Crystal record: Nb2Sn2S3Se5 (P3m1)

This crystal was derived from Nb2W2S3Se5 (P3m1; itself made from WSe2 by substitution) by replacing W by Sn.

The geometry is from PBE+D3(BJ) (GPAW, 550 eV cutoff) under symmetry constraints.

Computing times, on virtual CPUs of a shared server
Method | k-points | Work | Runs | Total CPU time
PBE+D3(BJ) (GPAW) | 11×11×1 | 4 cells of 12 atoms, relaxed | 30 | 7.3 h
This crystal was computed as one of a series. A total includes any relaxation, mostly from another method's geometry, and further runs for band edges, spin states, other properties or references, whose cells and meshes can differ.

A machine-learned potential finds that this structure, once disturbed, distorts and gains at least 102 meV per atom. The formation energy's elemental references include the S8 molecule.

Method | Formation energy (eV/atom) | Volume per atom (Å³)
PBE+D3(BJ) | −0.531 | 21.60

It has no band gap in PBE+D3(BJ), and the states at the Fermi level are mainly Nb d and Se p.

The crystal is trigonal (P3m1). Its primitive cell in POSCAR format:
Nb2Sn2S3Se5
1.0
1.7667 -3.06 0
1.7667 3.06 0
0 0 23.9718
S Se Nb Sn
3 5 2 2
Direct
0.3333 0.6667 0.4454
0 0 0.0541
0.3333 0.6667 0.8112
0 0 0.1965
0.3333 0.6667 0.3029
0.3333 0.6667 0.9408
0 0 0.6944
0 0 0.558
0 0 0.8712
0.3333 0.6667 0.6263
0 0 0.3785
0.3333 0.6667 0.1209